Relaxed structures: ZnCd5Se3Te3

In ZnCd5Se3Te3, a fraction x of the Te atoms was replaced by S. Every composition used one cell of 12 atoms with 3 of these sites, and the atoms and the lattice relaxed.

ZnCd5Se3Te3 (Pm), relaxed in PBEsol (VASP):
{"group": "Pm", "cell": {"a": 7.614, "b": 4.392, "c": 10.793, "beta": 90.1}, "sites": [["Cd", "1a", 0.3379, 0, 0.3321], ["Cd", "1a", 0.9855, 0, 0.997], ["Cd", "1b", 0.1648, 0.5, 0.6837], ["Cd", "1b", 0.5153, 0.5, 0.9818], ["Cd", "1b", 0.8279, 0.5, 0.3243], ["Se", "1a", 0.9817, 0, 0.7522], ["Se", "1b", 0.5171, 0.5, 0.7377], ["Se", "1b", 0.832, 0.5, 0.0807], ["Te", "1a", 0.3348, 0, 0.0745], ["Te", "1a", 0.67, 0, 0.4336], ["Te", "1b", 0.163, 0.5, 0.4246], ["Zn", "1a", 0.6701, 0, 0.6778]]}
